Relaxed structures: VTaO4

In VTaO4, the spins of the V atoms were started parallel, alternating in sign from one plane of V to the next, or absent. The atoms, the lattice and the sizes of the moments relaxed in each state.

VTaO4 (I-4m2), spins ferromagnetic, relaxed in PBEsol (VASP):
{"group": "I-4m2", "cell": {"a": 3.873, "c": 9.656}, "sites": [["O", "4e", 0, 0, 0.213], ["O", "4f", 0, 0.5, 0.5433], ["Ta", "2d", 0, 0.5, 0.75], ["V", "2a", 0, 0, 0]]}

VTaO4 (I-4m2), spins alternating (001) planes, relaxed in PBEsol (VASP):
{"group": "I-4m2", "cell": {"a": 3.872, "c": 9.666}, "sites": [["O", "4e", 0, 0, 0.2131], ["O", "4f", 0, 0.5, 0.0435], ["Ta", "2c", 0, 0.5, 0.25], ["V", "2a", 0, 0, 0]]}

VTaO4 (started in I-4m2), spins alternating (110) planes, relaxed in PBEsol (VASP):
{"group": "F222", "cell": {"a": 5.517, "b": 5.52, "c": 9.303}, "sites": [["O", "8g", 0, 0, 0.2187], ["O", "8h", 0.25, 0.25, 0.0345], ["Ta", "4c", 0.25, 0.25, 0.25], ["V", "4a", 0, 0, 0]]}

VTaO4 (started in I-4m2), spins alternating (101) planes, relaxed in PBEsol (VASP):
{"group": "Cm", "cell": {"a": 10.099, "b": 3.886, "c": 3.92, "beta": 112.83}, "sites": [["O", "2a", 0.0335, 0.5, 0.0337], ["O", "2a", 0.2186, 0, 0.2199], ["O", "2a", 0.2819, 0.5, 0.7818], ["O", "2a", 0.4638, 0.5, 0.4639], ["Ta", "2a", 0.2516, 0.5, 0.2506], ["V", "2a", 0.0006, 0, 0.0002]]}

VTaO4 (I-4m2), no spin, relaxed in PBEsol (VASP):
{"group": "I-4m2", "cell": {"a": 3.91, "c": 8.605}, "sites": [["O", "4e", 0, 0, 0.236], ["O", "4f", 0, 0.5, 0.5114], ["Ta", "2d", 0, 0.5, 0.75], ["V", "2a", 0, 0, 0]]}
